Relaxed structures from a DFT study of In on Hf's site in HfO2 (Pca21)

They can include metastable forms and reference structures, such as a clean host or a free molecule. Learned potentials proposed many of the starting structures, and made any amorphous part.

A periodic cell (Hf31InO64, net moment 1 μB), relaxed in HSE06:
96
Lattice="10.4923 0 0 5.2462 -10.0601 0 5.2462 0 -10.1175" pbc="T T T"
Hf 15.907 -8.899 -10.107
Hf 13.285 -6.217 -10.104
Hf 18.464 -6.128 -10.071
Hf 10.658 -3.85 -10.113
Hf 15.886 -3.84 -10.097
In 10.712 -8.955 -10.037
O 14.536 -9.871 -8.862
O 11.902 -5.224 -8.854
O 9.275 -4.843 -8.863
O 11.896 -0.194 -8.861
O 19.738 -9.895 -8.845
O 17.131 -5.202 -8.825
O 14.525 -4.852 -8.845
O 6.689 -0.244 -8.798
O 16.462 -7.88 -8.323
O 8.58 -7.184 -8.309
O 13.835 -7.214 -8.308
O 5.941 -2.869 -8.283
O 11.201 -2.866 -8.311
O 8.59 -2.177 -8.3
O 13.827 -2.188 -8.313
O 11.217 -7.882 -8.194
Hf 12.944 -8.889 -7.566
Hf 18.207 -8.886 -7.603
Hf 10.32 -6.206 -7.565
Hf 15.565 -6.21 -7.572
Hf 12.944 -3.857 -7.584
Hf 7.699 -3.834 -7.566
Hf 5.077 -1.167 -7.581
Hf 10.329 -1.177 -7.589
O 9.09 -9.859 -6.317
O 14.344 -9.874 -6.33
O 6.459 -5.214 -6.314
O 11.71 -5.222 -6.307
O 9.083 -4.833 -6.318
O 14.326 -4.84 -6.325
O 6.462 -0.193 -6.298
O 11.721 -0.189 -6.338
O 7.171 -7.885 -5.793
O 9.796 -7.184 -5.751
O 15.035 -7.191 -5.769
O 7.165 -2.853 -5.773
O 12.41 -2.859 -5.773
O 4.535 -2.16 -5.775
O 9.793 -2.168 -5.776
O 12.437 -7.911 -5.723
Hf 15.923 -8.886 -5.074
Hf 8.046 -6.21 -5.054
Hf 13.28 -6.198 -5.051
Hf 5.416 -3.837 -5.07
Hf 8.048 -1.167 -5.056
Hf 13.284 -1.165 -5.055
Hf 10.664 -8.885 -5.047
Hf 10.663 -3.849 -5.041
O 9.275 -9.871 -3.79
O 14.525 -9.86 -3.811
O 6.657 -5.208 -3.797
O 11.905 -5.219 -3.774
O 9.277 -4.838 -3.788
O 14.521 -4.821 -3.813
O 6.653 -0.2 -3.788
O 11.891 -0.176 -3.81
O 5.956 -7.873 -3.277
O 8.577 -2.176 -3.26
O 11.199 -7.894 -3.229
O 8.575 -7.202 -3.247
O 13.84 -7.19 -3.228
O 5.944 -2.862 -3.249
O 11.195 -2.86 -3.235
O 3.319 -2.163 -3.239
Hf 5.098 -6.16 -2.62
Hf 7.683 -8.889 -2.516
Hf 12.955 -8.902 -2.548
Hf 10.312 -6.209 -2.524
Hf 7.701 -3.84 -2.526
Hf 12.936 -3.842 -2.508
Hf 5.074 -1.165 -2.525
Hf 10.325 -1.156 -2.519
O 9.096 -9.856 -1.26
O 14.292 -9.921 -1.307
O 6.407 -5.244 -1.256
O 3.829 -4.875 -1.271
O 9.053 -4.855 -1.259
O 1.274 -0.26 -1.286
O 6.452 -0.166 -1.262
O 11.679 -5.212 -1.244
O 7.153 -7.858 -0.751
O 4.486 -7.245 -0.765
O 12.521 -7.866 -0.724
O 9.821 -7.201 -0.709
O 1.933 -2.896 -0.678
O 7.158 -2.868 -0.727
O 4.541 -2.172 -0.727
O 9.788 -2.178 -0.722
Hf 2.796 -1.174 -0.003
Hf 8.041 -1.173 -0.001

A periodic cell (Hf31InO64, charge +1), relaxed in DD-RSH-CAM:
96
Lattice="10.4923 0 0 5.2462 -10.0601 0 5.2462 0 -10.1175" pbc="T T T"
Hf 15.888 -8.875 -10.105
Hf 13.324 -6.073 -10.066
Hf 10.645 -3.861 -10.093
Hf 15.885 -3.797 -10.084
Hf 8.039 -1.172 -10.107
Hf 13.24 -1.18 -10.087
Hf 18.367 -6.133 -10.011
In 10.59 -9.125 -9.949
O 14.529 -9.875 -8.858
O 11.867 -0.169 -8.85
O 19.68 -9.973 -8.759
O 11.882 -5.208 -8.84
O 17.111 -5.176 -8.802
O 9.248 -4.849 -8.843
O 14.518 -4.84 -8.83
O 6.682 -0.263 -8.785
O 16.481 -7.828 -8.37
O 8.642 -7.26 -8.437
O 13.826 -7.211 -8.348
O 5.942 -2.864 -8.273
O 11.193 -2.853 -8.324
O 8.591 -2.181 -8.317
O 13.81 -2.222 -8.302
O 11.228 -7.907 -8.22
Hf 12.934 -8.878 -7.556
Hf 18.188 -8.898 -7.588
Hf 10.319 -6.228 -7.573
Hf 10.307 -1.179 -7.573
Hf 15.545 -6.211 -7.546
Hf 12.915 -3.853 -7.54
Hf 7.703 -3.822 -7.538
Hf 5.06 -1.208 -7.523
O 9.06 -9.884 -6.283
O 14.321 -9.893 -6.32
O 6.433 -5.201 -6.309
O 11.677 -5.224 -6.291
O 9.058 -4.865 -6.307
O 14.298 -4.863 -6.302
O 6.44 -0.18 -6.288
O 11.698 -0.186 -6.333
O 7.139 -7.862 -5.861
O 9.757 -7.223 -5.805
O 15.002 -7.213 -5.795
O 12.377 -2.859 -5.773
O 7.146 -2.835 -5.772
O 4.505 -2.188 -5.766
O 9.764 -2.194 -5.784
O 12.414 -7.895 -5.736
Hf 15.899 -8.891 -5.083
Hf 8.033 -6.227 -5.056
Hf 5.408 -3.843 -5.056
Hf 10.656 -8.881 -5.04
Hf 13.271 -6.213 -5.012
Hf 10.647 -3.857 -5.021
Hf 8.035 -1.158 -5.035
Hf 13.269 -1.193 -5.045
O 9.266 -9.887 -3.781
O 14.537 -9.867 -3.793
O 6.666 -5.19 -3.804
O 11.915 -5.212 -3.752
O 9.274 -4.855 -3.776
O 14.532 -4.819 -3.783
O 6.648 -0.179 -3.777
O 11.889 -0.19 -3.815
O 6.038 -7.852 -3.394
O 11.215 -7.861 -3.251
O 8.602 -7.23 -3.287
O 5.961 -2.837 -3.269
O 8.595 -2.158 -3.25
O 13.909 -7.214 -3.209
O 11.211 -2.861 -3.216
O 3.319 -2.185 -3.24
Hf 7.698 -8.939 -2.601
Hf 5.185 -6.163 -2.639
Hf 12.948 -8.883 -2.529
Hf 10.302 -6.205 -2.518
Hf 12.944 -3.868 -2.485
Hf 7.698 -3.815 -2.52
Hf 5.071 -1.178 -2.517
Hf 10.317 -1.159 -2.505
O 9.053 -9.853 -1.252
O 14.26 -9.904 -1.265
O 6.463 -5.114 -1.294
O 1.265 -0.175 -1.284
O 6.413 -0.149 -1.252
O 11.644 -5.198 -1.22
O 3.836 -5.103 -1.239
O 9.081 -4.793 -1.243
O 6.972 -7.633 -0.896
O 5.557 -7.374 -0.869
O 4.501 -2.225 -0.764
O 12.468 -7.845 -0.74
O 9.68 -7.224 -0.748
O 1.931 -2.893 -0.682
O 7.138 -2.827 -0.729
O 9.792 -2.13 -0.696

A periodic cell (Hf31InO64, charge -1), relaxed in DD-RSH-CAM:
96
Lattice="10.4923 0 0 5.2462 -10.0601 0 5.2462 0 -10.1175" pbc="T T T"
In 10.66 -8.851 -10.062
Hf 15.898 -8.886 -10.108
Hf 13.282 -6.209 -10.109
Hf 18.539 -6.212 -10.106
Hf 10.654 -3.852 -10.108
Hf 15.91 -3.86 -10.101
Hf 8.021 -1.156 -10.111
Hf 13.284 -1.173 -10.111
O 14.525 -9.882 -8.854
O 11.907 -5.21 -8.852
O 9.28 -4.846 -8.851
O 11.892 -0.19 -8.858
O 19.738 -9.895 -8.844
O 17.15 -5.214 -8.843
O 14.532 -4.851 -8.844
O 6.674 -0.213 -8.807
O 16.456 -7.889 -8.312
O 8.586 -7.204 -8.308
O 13.839 -7.213 -8.32
O 5.955 -2.862 -8.303
O 11.207 -2.854 -8.311
O 8.586 -2.188 -8.31
O 13.832 -2.187 -8.309
O 11.229 -7.867 -8.188
Hf 12.941 -8.886 -7.57
Hf 18.199 -8.894 -7.596
Hf 10.32 -6.201 -7.564
Hf 15.574 -6.21 -7.581
Hf 7.697 -3.859 -7.577
Hf 12.947 -3.857 -7.577
Hf 5.084 -1.162 -7.59
Hf 10.317 -1.174 -7.588
O 9.083 -9.876 -6.318
O 14.33 -9.889 -6.322
O 6.45 -5.211 -6.316
O 11.703 -5.209 -6.311
O 14.323 -4.851 -6.32
O 9.072 -4.847 -6.311
O 6.454 -0.186 -6.299
O 11.709 -0.185 -6.334
O 7.167 -7.886 -5.791
O 9.788 -7.195 -5.76
O 15.03 -7.208 -5.792
O 7.159 -2.852 -5.782
O 12.407 -2.854 -5.778
O 4.537 -2.178 -5.783
O 9.786 -2.18 -5.788
O 12.428 -7.902 -5.735
Hf 15.916 -8.888 -5.062
Hf 10.667 -8.882 -5.044
Hf 8.038 -6.212 -5.041
Hf 13.295 -6.208 -5.038
Hf 5.42 -3.856 -5.046
Hf 10.662 -3.851 -5.038
Hf 8.045 -1.175 -5.043
Hf 13.292 -1.173 -5.05
O 9.29 -9.886 -3.792
O 14.542 -9.879 -3.804
O 6.675 -5.199 -3.791
O 11.914 -5.208 -3.787
O 9.293 -4.853 -3.786
O 14.539 -4.854 -3.788
O 6.668 -0.182 -3.781
O 11.908 -0.173 -3.81
O 5.961 -7.876 -3.28
O 8.588 -7.21 -3.256
O 13.826 -7.209 -3.255
O 5.956 -2.846 -3.256
O 3.332 -2.177 -3.252
O 8.586 -2.188 -3.27
O 11.199 -7.887 -3.243
O 11.204 -2.85 -3.248
Hf 7.684 -8.884 -2.507
Hf 12.951 -8.892 -2.513
Hf 5.08 -6.219 -2.506
Hf 10.322 -6.209 -2.515
Hf 7.7 -3.851 -2.517
Hf 12.944 -3.851 -2.511
Hf 5.076 -1.169 -2.513
Hf 10.323 -1.16 -2.5
O 9.084 -9.867 -1.263
O 14.265 -9.947 -1.307
O 6.447 -5.19 -1.266
O 11.703 -5.214 -1.262
O 9.072 -4.853 -1.261
O 3.829 -4.827 -1.261
O 1.251 -0.224 -1.284
O 6.43 -0.174 -1.258
O 7.183 -7.845 -0.768
O 12.403 -7.892 -0.718
O 4.503 -7.164 -0.748
O 9.797 -7.193 -0.718
O 1.916 -2.868 -0.706
O 7.147 -2.848 -0.732
O 4.527 -2.17 -0.723
O 9.781 -2.196 -0.721

A periodic cell (Hf31InO64, charge -2, net moment 1 μB), relaxed in DD-RSH-CAM:
96
Lattice="10.4923 0 0 5.2462 -10.0601 0 5.2462 0 -10.1175" pbc="T T T"
Hf 15.897 -8.87 -10.111
In 10.624 -8.777 -10.051
Hf 13.296 -6.189 -10.116
Hf 15.914 -3.852 -10.093
Hf 13.267 -1.175 -10.095
O 14.521 -9.87 -8.854
O 11.898 -5.213 -8.855
O 9.268 -4.829 -8.851
O 11.854 -0.192 -8.864
O 19.652 -9.945 -8.779
O 17.143 -5.209 -8.833
O 14.533 -4.852 -8.842
O 6.707 -0.253 -8.76
O 16.456 -7.885 -8.3
O 8.586 -7.196 -8.31
O 13.843 -7.213 -8.323
O 5.949 -2.865 -8.288
O 11.209 -2.858 -8.311
O 8.599 -2.192 -8.299
O 13.842 -2.232 -8.311
O 11.247 -7.856 -8.079
Hf 12.938 -8.892 -7.561
Hf 18.195 -8.901 -7.602
Hf 10.309 -6.19 -7.559
Hf 15.571 -6.205 -7.581
Hf 12.943 -3.863 -7.575
Hf 7.695 -3.845 -7.579
Hf 5.078 -1.153 -7.589
Hf 10.313 -1.173 -7.6
O 9.091 -9.851 -6.29
O 14.342 -9.885 -6.323
O 6.447 -5.204 -6.313
O 11.699 -5.206 -6.303
O 9.068 -4.837 -6.308
O 14.323 -4.847 -6.32
O 6.453 -0.181 -6.28
O 11.716 -0.182 -6.348
O 7.171 -7.876 -5.789
O 15.034 -7.195 -5.788
O 12.411 -2.851 -5.771
O 7.163 -2.845 -5.779
O 4.537 -2.166 -5.781
O 9.793 -2.171 -5.788
O 12.452 -7.918 -5.683
O 9.796 -7.174 -5.744
Hf 15.923 -8.884 -5.065
Hf 5.421 -3.839 -5.051
Hf 10.667 -8.871 -5.038
Hf 8.042 -6.207 -5.035
Hf 13.294 -6.203 -5.032
Hf 10.661 -3.837 -5.034
Hf 8.051 -1.167 -5.043
Hf 13.292 -1.159 -5.049
O 9.292 -9.881 -3.782
O 14.542 -9.863 -3.811
O 6.683 -5.175 -3.799
O 11.913 -5.198 -3.783
O 9.297 -4.844 -3.787
O 14.535 -4.837 -3.8
O 6.667 -0.182 -3.775
O 11.9 -0.149 -3.845
O 5.962 -7.852 -3.284
O 8.599 -7.203 -3.266
O 5.953 -2.835 -3.256
O 3.331 -2.164 -3.256
O 8.595 -2.196 -3.294
O 11.191 -7.884 -3.228
O 13.825 -7.191 -3.247
O 11.196 -2.843 -3.243
Hf 7.685 -8.888 -2.501
Hf 12.944 -8.888 -2.517
Hf 5.076 -6.188 -2.516
Hf 10.324 -6.2 -2.518
Hf 7.702 -3.837 -2.522
Hf 12.939 -3.826 -2.508
Hf 5.077 -1.153 -2.507
Hf 10.327 -1.145 -2.483
O 14.176 -10.043 -1.366
O 1.378 -0.343 -1.366
O 9.114 -9.825 -1.253
O 6.457 -5.167 -1.275
O 11.71 -5.208 -1.264
O 9.081 -4.832 -1.267
O 3.832 -4.739 -1.274
O 6.41 -0.154 -1.256
O 7.263 -7.805 -0.808
O 4.497 -7.005 -0.759
O 12.432 -7.893 -0.705
O 9.839 -7.149 -0.702
O 1.926 -2.893 -0.671
O 7.141 -2.842 -0.738
O 9.789 -2.193 -0.71
O 4.538 -2.14 -0.714
Hf 13.291 -6.178 -0.005
Hf 5.399 -3.843 0
Hf 2.773 -1.143 0

A periodic cell (Hf31InO64, charge -3), relaxed in DD-RSH-CAM:
96
Lattice="10.4923 0 0 5.2462 -10.0601 0 5.2462 0 -10.1175" pbc="T T T"
Hf 15.878 -8.854 -10.112
Hf 13.304 -6.165 -10.104
Hf 15.935 -3.854 -10.073
Hf 8.084 -1.195 -10.097
Hf 13.203 -1.205 -10.055
O 11.836 -0.176 -8.857
O 14.519 -9.874 -8.84
O 19.65 -9.902 -8.849
O 11.896 -5.203 -8.843
O 17.135 -5.225 -8.81
O 9.273 -4.825 -8.84
O 14.526 -4.836 -8.822
O 6.694 -0.26 -8.834
O 16.439 -7.877 -8.284
O 8.563 -7.173 -8.3
O 13.831 -7.202 -8.311
O 11.225 -2.829 -8.338
O 13.829 -2.208 -8.268
O 11.21 -7.875 -8.179
O 5.941 -2.872 -8.246
O 8.616 -2.206 -8.238
Hf 12.898 -8.892 -7.61
Hf 18.191 -8.882 -7.624
Hf 10.306 -6.216 -7.568
Hf 15.562 -6.197 -7.563
Hf 7.688 -3.857 -7.554
Hf 12.929 -3.856 -7.553
Hf 10.313 -1.164 -7.58
Hf 5.073 -1.129 -7.637
O 11.717 -0.168 -6.352
O 14.328 -9.872 -6.327
O 9.084 -9.844 -6.324
O 6.417 -5.184 -6.29
O 11.673 -5.193 -6.295
O 9.045 -4.849 -6.285
O 14.297 -4.836 -6.304
O 6.443 -0.167 -6.322
O 7.164 -7.861 -5.824
O 9.783 -7.187 -5.754
O 15.013 -7.18 -5.781
O 7.169 -2.833 -5.758
O 12.396 -2.839 -5.765
O 9.807 -2.158 -5.779
O 4.541 -2.138 -5.796
O 12.421 -7.896 -5.724
Hf 10.651 -8.881 -5.059
Hf 15.917 -8.868 -5.067
Hf 13.286 -1.144 -5.052
Hf 8.024 -6.228 -5.003
Hf 13.284 -6.2 -5.023
Hf 5.41 -3.8 -5.033
Hf 10.655 -3.817 -4.992
Hf 8.072 -1.16 -5.03
O 11.868 -0.11 -3.866
O 9.267 -9.884 -3.798
O 14.528 -9.814 -3.803
O 11.921 -5.18 -3.772
O 6.696 -5.133 -3.793
O 9.303 -4.861 -3.772
O 14.547 -4.844 -3.797
O 6.645 -0.182 -3.795
O 5.998 -7.753 -3.362
O 3.367 -2.206 -3.32
O 8.637 -2.207 -3.323
O 11.187 -7.881 -3.249
O 8.6 -7.226 -3.245
O 13.819 -7.183 -3.226
O 5.969 -2.809 -3.241
O 11.203 -2.827 -3.199
Hf 12.915 -8.891 -2.525
Hf 5.078 -6.174 -2.514
Hf 10.32 -6.206 -2.509
Hf 7.723 -3.815 -2.533
Hf 12.931 -3.799 -2.487
Hf 5.053 -1.125 -2.514
Hf 7.614 -8.92 -2.434
Hf 10.35 -1.056 -2.379
O 1.733 -0.725 -1.541
O 8.686 -0.193 -1.461
O 6.48 -5.184 -1.272
O 11.722 -5.236 -1.264
O 9.098 -4.802 -1.259
O 3.855 -4.735 -1.282
O 9.154 -9.763 -1.235
O 6.331 -0.138 -1.248
O 7.328 -7.808 -0.758
O 12.459 -7.905 -0.697
O 9.868 -7.103 -0.674
O 4.529 -6.968 -0.703
O 7.158 -2.873 -0.731
O 4.562 -2.156 -0.726
O 9.856 -2.148 -0.621
O 1.997 -3.023 -0.546
In 5.355 -8.864 -0.17
Hf 13.292 -6.165 -0.004
Hf 5.405 -3.872 -0.004

A periodic cell (Hf31InO64, net moment 1 μB), relaxed in DD-RSH-CAM:
96
Lattice="10.4923 0 0 5.2462 -10.0601 0 5.2462 0 -10.1175" pbc="T T T"
Hf 15.908 -8.893 -10.103
Hf 13.279 -6.221 -10.098
Hf 18.451 -6.144 -10.067
Hf 10.654 -3.856 -10.107
Hf 15.879 -3.836 -10.088
Hf 8.046 -1.179 -10.114
Hf 13.286 -1.168 -10.112
In 10.729 -8.97 -10.026
O 14.546 -9.884 -8.859
O 11.908 -5.213 -8.85
O 9.277 -4.858 -8.864
O 11.905 -0.181 -8.857
O 19.751 -9.908 -8.839
O 17.137 -5.194 -8.825
O 14.53 -4.862 -8.843
O 6.703 -0.239 -8.79
O 16.47 -7.868 -8.33
O 8.586 -7.193 -8.318
O 13.845 -7.222 -8.315
O 5.951 -2.86 -8.292
O 11.209 -2.858 -8.322
O 8.602 -2.187 -8.31
O 13.836 -2.196 -8.324
O 11.229 -7.875 -8.208
Hf 12.948 -8.885 -7.556
Hf 18.211 -8.885 -7.598
Hf 10.32 -6.21 -7.564
Hf 15.564 -6.208 -7.564
Hf 12.945 -3.855 -7.578
Hf 7.703 -3.833 -7.561
Hf 5.079 -1.17 -7.571
Hf 10.333 -1.179 -7.582
O 9.081 -9.871 -6.314
O 14.338 -9.884 -6.327
O 6.451 -5.201 -6.313
O 11.7 -5.212 -6.305
O 14.316 -4.851 -6.322
O 9.075 -4.845 -6.316
O 6.455 -0.181 -6.295
O 11.712 -0.177 -6.333
O 7.159 -7.876 -5.804
O 9.785 -7.195 -5.763
O 15.026 -7.197 -5.776
O 7.158 -2.842 -5.784
O 12.4 -2.849 -5.784
O 4.524 -2.167 -5.784
O 9.783 -2.176 -5.785
O 12.426 -7.9 -5.733
Hf 15.919 -8.884 -5.061
Hf 5.415 -3.829 -5.069
Hf 10.66 -8.883 -5.041
Hf 8.045 -6.213 -5.05
Hf 13.273 -6.2 -5.042
Hf 10.662 -3.846 -5.035
Hf 8.046 -1.165 -5.048
Hf 13.28 -1.167 -5.047
O 9.283 -9.883 -3.788
O 14.53 -9.87 -3.808
O 6.661 -5.197 -3.797
O 11.913 -5.206 -3.771
O 9.283 -4.848 -3.787
O 14.533 -4.828 -3.815
O 6.659 -0.187 -3.783
O 11.9 -0.163 -3.806
O 5.966 -7.859 -3.287
O 8.584 -7.209 -3.256
O 5.954 -2.854 -3.261
O 8.585 -2.183 -3.267
O 11.206 -7.883 -3.241
O 13.854 -7.193 -3.231
O 11.205 -2.849 -3.242
O 3.327 -2.174 -3.249
Hf 5.105 -6.154 -2.62
Hf 7.683 -8.885 -2.506
Hf 12.958 -8.892 -2.534
Hf 10.313 -6.208 -2.518
Hf 7.703 -3.837 -2.517
Hf 12.937 -3.842 -2.5
Hf 5.075 -1.171 -2.522
Hf 10.326 -1.152 -2.513
O 9.092 -9.87 -1.26
O 14.289 -9.924 -1.303
O 6.401 -5.232 -1.259
O 3.815 -4.898 -1.272
O 9.044 -4.864 -1.257
O 1.273 -0.255 -1.282
O 6.444 -0.158 -1.264
O 11.666 -5.2 -1.238
O 7.15 -7.854 -0.755
O 4.504 -7.256 -0.763
O 12.497 -7.866 -0.729
O 9.805 -7.206 -0.72
O 1.923 -2.889 -0.687
O 7.148 -2.857 -0.735
O 4.531 -2.187 -0.74
O 9.777 -2.184 -0.733
